Co8Al3Si5 (P1)

This crystal was derived from CoSi (P213) by replacing 37.5% of the Si by Al in an ordered pattern.

How was it computed?
We optimised the atoms and lattice with plane-wave r2SCAN in our DFT code. We then ran the hybrid HSE06 (our DFT code) on the result.

Computing times, on virtual CPUs of a shared AMD EPYC server
Method | k-points | One run
r2SCAN (our DFT code) | 7×7×7 | 2.7 min on 8 CPUs
HSE06 (our DFT code) | 7×7×7 | 4.9 min on 16 CPUs
One run is the wall time to compute the 16-atom cell from scratch, at fixed geometry with those k-points, plus any analysis of its bands, orbitals and charges, which differs between methods.

r2SCAN tends to overstate a metal's moments. HSE06 tends to make a metal's bands too wide and its moments too large, so a GGA is often nearer to measurement. The density of states is a broadened average over interpolated bands, and can be 20% or more from the value at the Fermi level itself. The spins were started parallel, and another order may lie lower.

Where are the atoms?
The crystal is triclinic (P1). Its primitive cell in POSCAR format:
Co8Al3Si5
1.0
4.4487 -0.0318 4.4544
-0.0575 4.4694 4.4802
0.032 -4.4434 4.4542
Si Al Co
5 3 8
Direct
0.4077 0.199 0.8009
0.4112 0.7044 0.2963
0.0935 0.7029 0.1076
0.0835 0.2103 0.6147
0.5966 0.2042 0.2933
0.9073 0.8888 0.7968
0.9034 0.3951 0.3008
0.5934 0.7058 0.7968
0.1051 0.0576 0.9439
0.1247 0.5488 0.4346
0.391 0.5438 0.663
0.3884 0.0561 0.173
0.6039 0.3389 0.9484
0.6029 0.8489 0.4419
0.8902 0.0492 0.4421
0.8971 0.5462 0.9458

What does the calculation predict?
Property | Method and value
Formation energy (eV/atom) | r2SCAN gives −0.499
Spin moment per atom (μB) | r2SCAN gives 0.30, HSE06 gives 0.31
Volume per atom (Å³) | r2SCAN gives 11.10
Density of states within 0.4 eV of E_F (states/eV per atom) | r2SCAN gives 0.37, HSE06 gives 0.10

It has no band gap in r2SCAN, and the states at the Fermi level are mainly Co d. It has none in HSE06 either. N12 in the program VASP disagrees on the density of states within 0.4 eV of E_F, giving 0.65 states/eV per atom. PBEsol in our DFT code disagrees on the density of states within 0.4 eV of E_F, giving 0.63 states/eV per atom.

What is known of its stability?
At 0 K, the machine-learned potential PET-OMat-S finds no imaginary vibration at the zone centre. Its r2SCAN energy of mixing from CoSi and CoAl in the P213 structure is −64 meV/atom.